Relaxed structures: Pt2AgZn

One point defect at a time was put into strained Pt2AgZn: Pt vacancy; Zn-on-Pt antisite; H interstitial. The perfect cell has 32 atoms. Its lattice was held, and the atoms relaxed.

Pt2AgZn (Pmmm), under +1% of biaxial strain in the (100) plane ({100} on the underlying tetragonal axes), relaxed in PBEsol:
{"group": "Pmmm", "cell": {"a": 2.796, "b": 3.705, "c": 5.815}, "sites": [["Ag", "1f", 0.5, 0.5, 0], ["Pt", "2q", 0, 0, 0.2653], ["Zn", "1h", 0.5, 0.5, 0.5]]}

A neutral Pt vacancy in Pt2AgZn (Pmmm), under +1% of biaxial strain in the (100) plane ({100} on the underlying tetragonal axes), 32-atom cell, relaxed in PBEsol:
{"group": "Fmm2", "cell": {"a": 11.185, "b": 14.821, "c": 11.63}, "sites": [["Ag", "16e", 0.1228, 0.1184, 0.5046], ["Ag", "16e", 0.1243, 0.1245, 0.9985], ["Pt", "4a", 0, 0, 0.1306], ["Pt", "4a", 0, 0, 0.3606], ["Pt", "4a", 0, 0, 0.8545], ["Pt", "8b", 0.25, 0.25, 0.131], ["Pt", "8b", 0.25, 0.25, 0.3698], ["Pt", "8c", 0, 0.2472, 0.6326], ["Pt", "8c", 0, 0.2473, 0.3701], ["Pt", "8d", 0.2464, 0, 0.1343], ["Pt", "8d", 0.2483, 0, 0.8666], ["Zn", "16e", 0.1251, 0.125, 0.7491], ["Zn", "16e", 0.126, 0.1269, 0.2509]]}

A neutral Zn-on-Pt antisite in Pt2AgZn (Pmmm), under +1% of biaxial strain in the (100) plane ({100} on the underlying tetragonal axes), 32-atom cell, relaxed in PBEsol:
{"group": "Fmm2", "cell": {"a": 11.185, "b": 14.821, "c": 11.63}, "sites": [["Ag", "16e", 0.1235, 0.1212, 0.9999], ["Ag", "16e", 0.1246, 0.1249, 0.5015], ["Pt", "4a", 0, 0, 0.1382], ["Pt", "4a", 0, 0, 0.3704], ["Pt", "4a", 0, 0, 0.8451], ["Pt", "8b", 0.25, 0.25, 0.1315], ["Pt", "8b", 0.25, 0.25, 0.3704], ["Pt", "8c", 0, 0.2494, 0.133], ["Pt", "8c", 0, 0.2497, 0.8695], ["Pt", "8d", 0.2434, 0, 0.6337], ["Pt", "8d", 0.2498, 0, 0.3671], ["Zn", "4a", 0, 0, 0.6193], ["Zn", "16e", 0.1253, 0.1254, 0.2509], ["Zn", "16e", 0.1283, 0.1288, 0.7519]]}

A neutral H interstitial in Pt2AgZn (Pmmm), under +1% of biaxial strain in the (100) plane ({100} on the underlying tetragonal axes), 32-atom cell, relaxed in PBEsol:
{"group": "Fmm2", "cell": {"a": 11.63, "b": 14.821, "c": 11.185}, "sites": [["Ag", "8c", 0, 0.1243, 0.377], ["Ag", "8c", 0, 0.1257, 0.1268], ["Ag", "8c", 0, 0.1259, 0.8769], ["Ag", "8c", 0, 0.1285, 0.6285], ["H", "4a", 0, 0, 0.5568], ["Pt", "8d", 0.1303, 0, 0.0014], ["Pt", "8d", 0.1326, 0, 0.7527], ["Pt", "8d", 0.1328, 0, 0.2503], ["Pt", "8d", 0.1389, 0, 0.5006], ["Pt", "16e", 0.1329, 0.249, 0.2525], ["Pt", "16e", 0.1331, 0.2498, 0.5017], ["Zn", "16e", 0.2485, 0.1256, 0.8758], ["Zn", "16e", 0.249, 0.1255, 0.1274]]}
